Relaxed structures: NiAl

The outermost plane of Al on both faces of a (110) film of NiAl was replaced by Fe, In or Sn. The film has 10 atoms in its cell. They relaxed, at the in-plane lattice that an earlier step gave it.

A (110) film of NiAl, about 10 Å thick, relaxed in PBEsol (VASP):
10
Lattice="2.8627 0 0 0 4.0485 0 0 0 21.0677" pbc="T T F"
Al 0 2.024 6.404
Ni 1.431 0 6.591
Al 0 0 8.508
Ni 1.431 2.024 8.524
Ni 1.431 0 10.534
Al 0 2.024 10.534
Ni 1.431 2.024 12.544
Al 0 0 12.56
Ni 1.431 0 14.476
Al 0 2.024 14.664

A (110) film of NiAl, about 10 Å thick, with Fe for the outermost Al, spin-polarized, relaxed in PBEsol (VASP):
10
Lattice="2.8627 0 0 0 4.0485 0 0 0 21.2557" pbc="T T F"
Fe 0 2.024 6.58
Ni 1.431 0 6.714
Al 0 0 8.617
Ni 1.431 2.024 8.572
Ni 1.431 0 10.628
Al 0 2.024 10.628
Al 0 0 12.639
Ni 1.431 2.024 12.684
Ni 1.431 0 14.542
Fe 0 2.024 14.676

A (110) film of NiAl, about 10 Å thick, with In for the outermost Al, relaxed in PBEsol (VASP):
10
Lattice="2.8627 0 0 0 4.0485 0 0 0 21.2557" pbc="T T F"
In 0 2.024 6.102
Ni 1.431 0 6.711
Al 0 0 8.617
Ni 1.431 2.024 8.628
Ni 1.431 0 10.628
Al 0 2.024 10.628
Al 0 0 12.638
Ni 1.431 2.024 12.628
Ni 1.431 0 14.544
In 0 2.024 15.154

A (110) film of NiAl, about 10 Å thick, with Sn for the outermost Al, relaxed in PBEsol (VASP):
10
Lattice="2.8627 0 0 0 4.0485 0 0 0 21.2557" pbc="T T F"
Sn 0 2.024 6.134
Ni 1.431 0 6.696
Al 0 0 8.624
Ni 1.431 2.024 8.601
Ni 1.431 0 10.628
Al 0 2.024 10.628
Al 0 0 12.632
Ni 1.431 2.024 12.654
Ni 1.431 0 14.56
Sn 0 2.024 15.121
